Crystal record: Hg4SSeTe2 (I-42m)

The starting structure is a calculated one from the Alexandria database (agm004852653).

How was it computed?
r2SCAN: meta-GGA DFT (our DFT code), gave the structure
PBEsol: plane-wave DFT (our DFT code), relaxed for itself
HSE12+SOC: hybrid DFT (our DFT code), at the r2SCAN geometry
PET-MAD-S 1.6: machine-learned potential, relaxed for itself

Computing times, on virtual CPUs of a shared AMD EPYC server
Method | k-points | One run
r2SCAN (our DFT code) | 5×5×5 | 1.9 min on 1 CPU
PBEsol (our DFT code) | 5×5×5 | 53 s on 1 CPU
mTASK (VASP) | 5×5×5 | not given
r2SCAN+D3(BJ)-ATM (our DFT code) | 5×5×5 | 46 s on 1 CPU
HSE12+SOC (our DFT code) | 3×3×3 | 7.3 min on 6 CPUs
HSE06 (VASP) | 3×3×3 | not given
PET-MAD-S 1.6 | n/a | under 1 s on 1 CPU
One run is the wall time to compute the 8-atom cell from scratch, at fixed geometry with those k-points, plus any analysis of its bands, orbitals and charges, which differs between methods. Semilocal runs correct the energies, forces and stresses of HSE06 (VASP) for a coarse k-mesh, and a single run's time leaves them out.

The formation energy's elemental references include the S8 molecule. HSE12 is a refit of the screened hybrid HSE06, with more exact exchange. A review of the runs doubts the band gap from HSE12+SOC (our DFT code), as the k-points may have missed a band edge, or a crossing of bands.

What does the calculation predict?
Property | Method and value
Band gap (eV) | r2SCAN gives 0.00, PBEsol gives 0.00, HSE12+SOC gives 0.18
Formation energy (eV/atom) | r2SCAN gives −0.200, PBEsol gives −0.156, PET-MAD-S 1.6 gives −0.208
Volume per atom (Å³) | r2SCAN gives 31.50, PBEsol gives 30.65, PET-MAD-S 1.6 gives 31.60
Bulk modulus (GPa) | PBEsol gives 48, PET-MAD-S 1.6 gives 44
Shear modulus (GPa) | PBEsol gives 13, PET-MAD-S 1.6 gives 13
Debye temperature from elasticity (K) | PBEsol gives 138, PET-MAD-S 1.6 gives 137

It has no band gap in r2SCAN. It has none in HSE06 either.

What is known of its stability?
At 0 K, r2SCAN finds a vibration that is very soft or unstable, though PBEsol finds no imaginary vibration at the zone centre.

Where are the atoms?
Tetragonal, I-42m (No. 121), with a = 6.328 Å, c = 12.587 Å
S 2b (0, 0, 1/2)
Se 2a (0, 0, 0)
Te 4d (0, 1/2, 1/4)
Hg 8i (0.258, 0.258, 0.1143)

Hg has 1 S at 2.60, 1 Se at 2.72 and 2 Te at 2.82 Å.